Computed properties of Cu2ScGaO4 (P-31m)

Cu2ScGaO4 was derived from Cu2InGaO4 (P-3m1; itself made from CuInO2 by substitution) by replacing In by Sc, then rearranging the Ga and Sc atoms into a pattern of space group P-31m.

The geometry is from PBE (Quantum ESPRESSO, 50 Ry cutoff) under symmetry constraints. Single-point runs followed with the hybrid HSE06 (VASP). Values from the machine-learned potential MACE-MPA-0 follow a separate relaxation.

Computing times, on virtual CPUs of a shared server
Method | k-points | One run
PBE (Quantum ESPRESSO) | 4×4×2 | 4.1 min on 8 CPUs
HSE06 (VASP) | 3×3×1 | not given
MACE-MPA-0 | n/a | 1.1 s on 1 CPU
One run is the wall time to compute the 24-atom cell from scratch, at fixed geometry with those k-points, plus any analysis of its bands, orbitals and charges, which differs between methods.

The HSE06 k-mesh misses a band edge, which was reached by a step of 0.08 eV along the PBE bands.

{"space_group": "P-31m (No. 162)", "abc_angstrom": [5.422, 5.422, 11.496], "angles": [90, 90, 120], "sites": [["O", "6k", 0, 0.6525, 0.0877], ["O", "6k", 0, 0.3199, 0.5901], ["Cu", "6k", 0, 0.668, 0.249], ["Ga", "2c", 0.3333, 0.6667, 0], ["Sc", "1a", 0, 0, 0], ["Sc", "2d", 0.3333, 0.6667, 0.5], ["Ga", "1b", 0, 0, 0.5]]}

Property | Method and value
Band gap (eV) | PBE gives 1.45, HSE06 gives 2.86
Formation energy (eV/atom) | PBE gives −1.808, MACE-MPA-0 gives −1.959
Volume per atom (Å³) | PBE gives 12.19, MACE-MPA-0 gives 12.33
Bulk modulus (GPa) | MACE-MPA-0 gives 132
Harmonic-mean electron mass (m_e) | PBE gives 0.609
Harmonic-mean hole mass (m_e) | PBE gives 2.33

In PBE the gap is indirect; the valence edge is mainly Cu d.

At 0 K, MACE-MPA-0 finds no imaginary vibration at the zone centre. In PBE another ordering, of space group P-3m1, lies 6 meV/atom lower.